Relaxed structures: AgCoAl

Biaxial strain was applied to AgCoAl in the (001) plane. Positive strain is tensile. The atoms and the rest of the lattice relaxed, so that the only stress is the imposed one.

AgCoAl (I4mm), +1.5% biaxial strain in the (001) plane, relaxed in PBEsol:
{"group": "I4mm", "cell": {"a": 2.927, "c": 9.466}, "sites": [["Ag", "2a", 0, 0, 0.3345], ["Al", "2a", 0, 0, 0.6457], ["Co", "2a", 0, 0, 0.0198]]}

AgCoAl (I4mm), +3% biaxial strain in the (001) plane, relaxed in PBEsol:
{"group": "I4mm", "cell": {"a": 2.97, "c": 9.285}, "sites": [["Ag", "2a", 0, 0, 0.3342], ["Al", "2a", 0, 0, 0.6456], ["Co", "2a", 0, 0, 0.0202]]}

AgCoAl (I4mm), +4.5% biaxial strain in the (001) plane, relaxed in PBEsol:
{"group": "I4mm", "cell": {"a": 3.014, "c": 9.118}, "sites": [["Ag", "2a", 0, 0, 0.334], ["Al", "2a", 0, 0, 0.6457], ["Co", "2a", 0, 0, 0.0203]]}

AgCoAl (I4mm), +4.5% biaxial strain in the (001) plane, other dimensions held, relaxed in PBEsol:
{"group": "I4mm", "cell": {"a": 3.014, "c": 9.664}, "sites": [["Ag", "2a", 0, 0, 0.3354], ["Al", "2a", 0, 0, 0.6427], ["Co", "2a", 0, 0, 0.0219]]}
